Relaxed structures: TiCo2Sn

In TiCo2Sn, every Ti atom was replaced by V, Zr or Hf. Each began in the structure of TiCo2Sn, and the atoms and the lattice relaxed within its symmetry.

ZrCo2Sn (Fm-3m), spin-polarized, relaxed in PBEsol (Quantum ESPRESSO):
{"group": "Fm-3m", "cell": {"a": 6.201}, "sites": [["Co", "8c", 0.25, 0.25, 0.25], ["Sn", "4a", 0, 0, 0], ["Zr", "4b", 0, 0, 0.5]]}

HfCo2Sn (Fm-3m), held on the lattice of TiCo2Sn, spin-polarized, relaxed in PBEsol (Quantum ESPRESSO):
{"group": "Fm-3m", "cell": {"a": 6.006}, "sites": [["Co", "8c", 0.25, 0.25, 0.25], ["Hf", "4b", 0, 0, 0.5], ["Sn", "4a", 0, 0, 0]]}
